Relaxed structures: V3Ge

In V3Ge, one Ge atom in 8 was replaced by Mg or Cr. All runs used one cell of 32 atoms, in which the atoms and the lattice relaxed.

Mg substituting for Ge in V3Ge (Pm-3n), 1 in 8, relaxed in r2SCAN:
{"group": "Im-3", "cell": {"a": 9.511}, "sites": [["Ge", "6b", 0, 0, 0.5], ["Ge", "8c", 0.25, 0.25, 0.25], ["Mg", "2a", 0, 0, 0], ["V", "24g", 0, 0.1262, 0.2581], ["V", "24g", 0, 0.3743, 0.2483]]}

Mg substituting for Ge in V3Ge (Pm-3n), 1 in 8, relaxed in PBEsol:
{"group": "Im-3", "cell": {"a": 9.446}, "sites": [["Ge", "6b", 0, 0, 0.5], ["Ge", "8c", 0.25, 0.25, 0.25], ["Mg", "2a", 0, 0, 0], ["V", "24g", 0, 0.1267, 0.2578], ["V", "24g", 0, 0.3738, 0.2484]]}

Mg substituting for Ge in V3Ge (Pm-3n), 1 in 8, relaxed in HSE06:
{"group": "Im-3", "cell": {"a": 9.474}, "sites": [["Ge", "6b", 0, 0, 0.5], ["Ge", "8c", 0.25, 0.25, 0.25], ["Mg", "2a", 0, 0, 0], ["V", "24g", 0, 0.1263, 0.2614], ["V", "24g", 0, 0.3737, 0.2477]]}

Cr substituting for Ge in V3Ge (Pm-3n), 1 in 8, relaxed in r2SCAN:
{"group": "Im-3", "cell": {"a": 9.453}, "sites": [["Cr", "2a", 0, 0, 0], ["Ge", "6b", 0, 0, 0.5], ["Ge", "8c", 0.25, 0.25, 0.25], ["V", "24g", 0, 0.1226, 0.2478], ["V", "24g", 0, 0.3755, 0.2479]]}

Cr substituting for Ge in V3Ge (Pm-3n), 1 in 8, relaxed in PBEsol:
{"group": "Im-3", "cell": {"a": 9.39}, "sites": [["Cr", "2a", 0, 0, 0], ["Ge", "6b", 0, 0, 0.5], ["Ge", "8c", 0.25, 0.25, 0.25], ["V", "24g", 0, 0.1227, 0.2474], ["V", "24g", 0, 0.3761, 0.2481]]}

Cr substituting for Ge in V3Ge (Pm-3n), 1 in 8, relaxed in HSE06:
{"group": "Im-3", "cell": {"a": 9.41}, "sites": [["Cr", "2a", 0, 0, 0], ["Ge", "6b", 0, 0, 0.5], ["Ge", "8c", 0.25, 0.25, 0.25], ["V", "24g", 0, 0.1219, 0.2482], ["V", "24g", 0, 0.3741, 0.2476]]}
